Ti2NbCrC3 (Cm)

This crystal was derived from Ti2Nb2C3 (C2/m) by making a 1 + 1 superlattice of Nb and Ta (100) planes (on the ordered crystal's own axes), then replacing Ta by Cr.

Method
We optimised the atoms and lattice with plane-wave PBEsol in VASP, keeping the symmetry. For comparison we relaxed it with the machine-learned potential PET-OMat-S.

Computing times, on virtual CPUs of a shared Intel Xeon server
Method | k-points | One run
PBEsol (VASP) | 11×11×7 | not given
TM (VASP) | 11×11×7 | not given
r2SCAN (Quantum ESPRESSO) | 11×11×7 | 6.8 min on 16 CPUs
PET-OMat-S | n/a | under 1 s on 1 CPU
One run is the wall time to compute the 7-atom cell from scratch, at fixed geometry with those k-points, plus any analysis of its bands, orbitals and charges, which differs between methods.

The properties listed below are for a state with no moment on Cr. The formation energy's elemental references include diamond-cubic C. The density of states is a broadened average over interpolated bands, and can be 20% or more from the value at the Fermi level itself. A review of the runs doubts the density of states from r2SCAN (Quantum ESPRESSO), as a missing or small moment may come from starting with too little spin, or none.

Properties
Formation energy (eV/atom): PBEsol gives −0.651, PET-OMat-S gives −0.601
Volume per atom (Å³): PBEsol gives 10.99, PET-OMat-S gives 11.38
Bulk modulus (GPa): PET-OMat-S gives 204
Density of states at E_F (states/eV per atom): PBEsol gives 0.53

It has no band gap in PBEsol, and the states at the Fermi level are mainly Cr d and Ti d.

Stability
At 0 K, PET-OMat-S finds no imaginary vibration in a supercell of 56 atoms.

Structure
The crystal is monoclinic (Cm). Its primitive cell in POSCAR format:
Ti2NbCrC3
1.0
-3.0394 0 0
1.5197 0.9271 -4.8927
0 -5.2004 0.1317
C Ti Cr Nb
3 2 1 1
Direct
0.995 0.9899 0.981
0.758 0.516 0.2582
0.2541 0.5083 0.7533
0.6249 0.2497 0.8758
0.3781 0.7562 0.1198
0.8569 0.7138 0.6485
0.133 0.2661 0.3633